Relaxed structures: La2FeAlO6

In La2FeAlO6, every Al atom was replaced by Sc or Ga. Each began in the structure of La2FeAlO6, and the atoms and the lattice relaxed within its symmetry.

La2FeAlO6 (R-3), spin-polarized, relaxed in PBE (VASP):
{"group": "R-3", "cell": {"a": 5.488, "c": 13.166}, "sites": [["Al", "3a", 0, 0, 0], ["Fe", "3b", 0, 0, 0.5], ["La", "6c", 0, 0, 0.2509], ["O", "18f", 0.0063, 0.5539, 0.749]]}

La2FeGaO6 (R-3), held on the lattice of La2FeAlO6, spin-polarized, relaxed in PBE (VASP):
{"group": "R-3", "cell": {"a": 5.488, "c": 13.166}, "sites": [["Fe", "3b", 0, 0, 0.5], ["Ga", "3a", 0, 0, 0], ["La", "6c", 0, 0, 0.25], ["O", "18f", 0.0018, 0.4393, 0.2501]]}
